Relaxed structures: CdHgS2

One point defect at a time was put into CdHgS2: Hg-on-S antisite; Hg vacancy. The perfect cell has 32 atoms. Its lattice was held, and the atoms relaxed.

A neutral Hg-on-S antisite in CdHgS2 (P-4m2), 32-atom cell, relaxed in r2SCAN (VASP):
{"group": "Fmm2", "cell": {"a": 16.743, "b": 16.743, "c": 11.783}, "sites": [["Cd", "8d", 0.1199, 0, 0.1191], ["Cd", "8d", 0.1526, 0, 0.6148], ["Cd", "16e", 0.1257, 0.2431, 0.1273], ["Hg", "4a", 0, 0, 0.7565], ["Hg", "8c", 0, 0.1122, 0.3952], ["Hg", "8c", 0, 0.1467, 0.8395], ["Hg", "16e", 0.2464, 0.1281, 0.8801], ["S", "4a", 0, 0, 0.2506], ["S", "8b", 0.25, 0.25, 0.2501], ["S", "8c", 0, 0.2215, 0.242], ["S", "8d", 0.2392, 0, 0.2569], ["S", "16e", 0.1211, 0.1245, 0.996], ["S", "16e", 0.1268, 0.1269, 0.511]]}

A neutral Hg-on-S antisite in CdHgS2 (P-4m2), 32-atom cell, relaxed in PBEsol (Quantum ESPRESSO):
{"group": "Fmm2", "cell": {"a": 16.593, "b": 16.593, "c": 11.682}, "sites": [["Cd", "8d", 0.1231, 0, 0.1231], ["Cd", "8d", 0.149, 0, 0.6107], ["Cd", "16e", 0.1251, 0.2472, 0.1273], ["Hg", "4a", 0, 0, 0.7417], ["Hg", "8c", 0, 0.1183, 0.3816], ["Hg", "8c", 0, 0.1381, 0.8678], ["Hg", "16e", 0.2482, 0.1282, 0.8776], ["S", "4a", 0, 0, 0.2478], ["S", "8b", 0.25, 0.25, 0.2488], ["S", "8c", 0, 0.2373, 0.2457], ["S", "8d", 0.2438, 0, 0.2557], ["S", "16e", 0.1241, 0.1247, 0.0007], ["S", "16e", 0.1253, 0.1267, 0.5053]]}

A neutral Hg vacancy in CdHgS2 (P-4m2), 32-atom cell, relaxed in r2SCAN (VASP):
{"group": "I-42m", "cell": {"a": 11.839, "c": 11.783}, "sites": [["Cd", "16j", 0.0033, 0.2464, 0.7468], ["Hg", "2a", 0, 0, 0], ["Hg", "4c", 0, 0.5, 0], ["Hg", "8i", 0.2415, 0.2415, 0.5087], ["S", "8i", 0.1164, 0.1164, 0.6216], ["S", "8i", 0.1263, 0.1263, 0.1251], ["S", "16j", 0.1258, 0.3739, 0.8735]]}

A neutral Hg vacancy in CdHgS2 (P-4m2), 32-atom cell, relaxed in PBEsol (Quantum ESPRESSO):
{"group": "I-42m", "cell": {"a": 11.733, "c": 11.682}, "sites": [["Cd", "16j", 0.0039, 0.2461, 0.7464], ["Hg", "2a", 0, 0, 0], ["Hg", "4c", 0, 0.5, 0], ["Hg", "8i", 0.2421, 0.2421, 0.5085], ["S", "8i", 0.1156, 0.1156, 0.62], ["S", "8i", 0.1263, 0.1263, 0.1252], ["S", "16j", 0.1259, 0.3739, 0.8736]]}
